Relaxed structures: Na2LiRhCl6

In Na2LiRhCl6, every Li atom was replaced by Cu, Rb, Ag or In. Each began in the structure of Na2LiRhCl6, and the atoms and the lattice relaxed within its symmetry.

Na2LiRhCl6 (R3), relaxed in HSE06:
{"group": "R3", "cell": {"a": 6.475, "c": 20.041}, "sites": [["Cl", "9b", 0.0104, 0.7125, 0.8958], ["Cl", "9b", 0.0188, 0.3086, 0.7599], ["Li", "3a", 0, 0, 0.1708], ["Na", "3a", 0, 0, 0.0003], ["Na", "3a", 0, 0, 0.493], ["Rh", "3a", 0, 0, 0.8265]]}

Na2LiRhCl6 (R3), relaxed in r2SCAN+D3(BJ):
{"group": "R3", "cell": {"a": 6.381, "c": 19.297}, "sites": [["Cl", "9b", 0.0119, 0.3086, 0.7561], ["Cl", "9b", 0.0151, 0.7088, 0.8988], ["Li", "3a", 0, 0, 0.1703], ["Na", "3a", 0, 0, 0.0012], ["Na", "3a", 0, 0, 0.495], ["Rh", "3a", 0, 0, 0.8262]]}

Na2CuRhCl6 (R3), relaxed in PBEsol (doubtful: two programs disagree under PBEsol):
{"group": "R3", "cell": {"a": 6.571, "c": 17.945}, "sites": [["Cl", "9b", 0.0294, 0.4004, 0.9252], ["Cl", "9b", 0.0616, 0.7001, 0.7719], ["Cu", "3a", 0, 0, 0.7815], ["Na", "3a", 0, 0, 0.504], ["Na", "3a", 0, 0, 0.9821], ["Rh", "3a", 0, 0, 0.1837]]}

Na2CuRhCl6 (R3), relaxed in r2SCAN (doubtful: two programs disagree under PBEsol):
{"group": "R3", "cell": {"a": 6.599, "c": 18.076}, "sites": [["Cl", "9b", 0.0298, 0.3939, 0.9249], ["Cl", "9b", 0.0556, 0.6939, 0.7711], ["Cu", "3a", 0, 0, 0.7791], ["Na", "3a", 0, 0, 0.5065], ["Na", "3a", 0, 0, 0.9853], ["Rh", "3a", 0, 0, 0.1835]]}

Na2CuRhCl6 (R3), relaxed in r2SCAN+D3(BJ):
{"group": "R3", "cell": {"a": 6.576, "c": 17.465}, "sites": [["Cl", "9b", 0.027, 0.7218, 0.8969], ["Cl", "9b", 0.0635, 0.3603, 0.4048], ["Cu", "3a", 0, 0, 0.225], ["Na", "3a", 0, 0, 0.0174], ["Na", "3a", 0, 0, 0.4948], ["Rh", "3a", 0, 0, 0.8153]]}

Na2RbRhCl6 (R3), relaxed in PBEsol:
{"group": "R3", "cell": {"a": 6.868, "c": 19.648}, "sites": [["Cl", "9b", 0.0258, 0.5642, 0.7717], ["Cl", "9b", 0.0864, 0.36, 0.9114], ["Na", "3a", 0, 0, 0.5304], ["Na", "3a", 0, 0, 0.9978], ["Rb", "3a", 0, 0, 0.7884], ["Rh", "3a", 0, 0, 0.1765]]}

Na2RbRhCl6 (R3), relaxed in r2SCAN:
{"group": "R3", "cell": {"a": 6.925, "c": 19.559}, "sites": [["Cl", "9b", 0.0249, 0.5636, 0.7713], ["Cl", "9b", 0.0834, 0.3588, 0.9129], ["Na", "3a", 0, 0, 0.5297], ["Na", "3a", 0, 0, 0.9974], ["Rb", "3a", 0, 0, 0.7856], ["Rh", "3a", 0, 0, 0.1771]]}

Na2RbRhCl6 (R3), relaxed in r2SCAN+D3(BJ):
{"group": "R3", "cell": {"a": 6.858, "c": 19.221}, "sites": [["Cl", "9b", 0.0217, 0.561, 0.7703], ["Cl", "9b", 0.0801, 0.3579, 0.9142], ["Na", "3a", 0, 0, 0.5315], ["Na", "3a", 0, 0, 0.9972], ["Rb", "3a", 0, 0, 0.7832], ["Rh", "3a", 0, 0, 0.1772]]}

Na2AgRhCl6 (R3), relaxed in PBEsol:
{"group": "R3", "cell": {"a": 6.63, "c": 19.359}, "sites": [["Ag", "3a", 0, 0, 0.1793], ["Cl", "9b", 0.0147, 0.2974, 0.7568], ["Cl", "9b", 0.0536, 0.6742, 0.5631], ["Na", "3a", 0, 0, 0.0049], ["Na", "3a", 0, 0, 0.4883], ["Rh", "3a", 0, 0, 0.8251]]}

Na2AgRhCl6 (R3), relaxed in r2SCAN:
{"group": "R3", "cell": {"a": 6.672, "c": 19.266}, "sites": [["Ag", "3a", 0, 0, 0.1818], ["Cl", "9b", 0.0151, 0.2987, 0.7553], ["Cl", "9b", 0.0565, 0.6818, 0.5644], ["Na", "3a", 0, 0, 0.005], ["Na", "3a", 0, 0, 0.4867], ["Rh", "3a", 0, 0, 0.825]]}

Na2AgRhCl6 (R3), relaxed in r2SCAN+D3(BJ):
{"group": "R3", "cell": {"a": 6.629, "c": 18.722}, "sites": [["Ag", "3a", 0, 0, 0.8159], ["Cl", "9b", 0.0158, 0.7216, 0.1006], ["Cl", "9b", 0.0475, 0.3695, 0.914], ["Na", "3a", 0, 0, 0.5137], ["Na", "3a", 0, 0, 0.9937], ["Rh", "3a", 0, 0, 0.1754]]}

Na2InRhCl6 (R3), spin-polarized, relaxed in PBEsol:
{"group": "R3", "cell": {"a": 6.613, "c": 19.972}, "sites": [["Cl", "9b", 0.0039, 0.6526, 0.5672], ["Cl", "9b", 0.0367, 0.3409, 0.759], ["In", "3a", 0, 0, 0.1685], ["Na", "3a", 0, 0, 0.49], ["Na", "3a", 0, 0, 0.9924], ["Rh", "3a", 0, 0, 0.8283]]}

Na2InRhCl6 (R3), spin-polarized, relaxed in r2SCAN:
{"group": "R3", "cell": {"a": 6.658, "c": 19.836}, "sites": [["Cl", "9b", 0.0173, 0.6778, 0.9027], ["Cl", "9b", 0.0346, 0.3504, 0.7572], ["In", "3a", 0, 0, 0.168], ["Na", "3a", 0, 0, 0.4918], ["Na", "3a", 0, 0, 0.9909], ["Rh", "3a", 0, 0, 0.8272]]}

Na2InRhCl6 (R3), spin-polarized, relaxed in r2SCAN+D3(BJ):
{"group": "R3", "cell": {"a": 6.605, "c": 19.371}, "sites": [["Cl", "9b", 0.0067, 0.6811, 0.7619], ["Cl", "9b", 0.0152, 0.3662, 0.5779], ["In", "3a", 0, 0, 0.8317], ["Na", "3a", 0, 0, 0.0095], ["Na", "3a", 0, 0, 0.5089], ["Rh", "3a", 0, 0, 0.1726]]}

Na2InRhCl6 (R3), held on the lattice of Na2LiRhCl6, spin-polarized, relaxed in HSE06:
{"group": "R3", "cell": {"a": 6.476, "c": 20.041}, "sites": [["Cl", "9b", 0.0061, 0.682, 0.7629], ["Cl", "9b", 0.0149, 0.3172, 0.9106], ["In", "3a", 0, 0, 0.833], ["Na", "3a", 0, 0, 0.0089], ["Na", "3a", 0, 0, 0.5079], ["Rh", "3a", 0, 0, 0.1722]]}

Na2InRhCl6 (R3), held on the lattice of Na2LiRhCl6, spin-polarized, relaxed in PBEsol:
{"group": "R3", "cell": {"a": 6.397, "c": 19.943}, "sites": [["Cl", "9b", 0.0001, 0.6572, 0.5697], ["Cl", "9b", 0.0315, 0.338, 0.7565], ["In", "3a", 0, 0, 0.1674], ["Na", "3a", 0, 0, 0.4899], ["Na", "3a", 0, 0, 0.9926], ["Rh", "3a", 0, 0, 0.8293]]}

Na2InRhCl6 (R3), held on the lattice of Na2LiRhCl6, spin-polarized, relaxed in r2SCAN:
{"group": "R3", "cell": {"a": 6.438, "c": 19.752}, "sites": [["Cl", "9b", 0.0119, 0.6698, 0.9052], ["Cl", "9b", 0.0283, 0.3459, 0.7547], ["In", "3a", 0, 0, 0.1669], ["Na", "3a", 0, 0, 0.4917], ["Na", "3a", 0, 0, 0.991], ["Rh", "3a", 0, 0, 0.8285]]}

Na2InRhCl6 (R3), held on the lattice of Na2LiRhCl6, spin-polarized, relaxed in r2SCAN+D3(BJ):
{"group": "R3", "cell": {"a": 6.381, "c": 19.299}, "sites": [["Cl", "9b", 0.0104, 0.3596, 0.5806], ["Cl", "9b", 0.0109, 0.6685, 0.4261], ["In", "3a", 0, 0, 0.833], ["Na", "3a", 0, 0, 0.0094], ["Na", "3a", 0, 0, 0.509], ["Rh", "3a", 0, 0, 0.171]]}
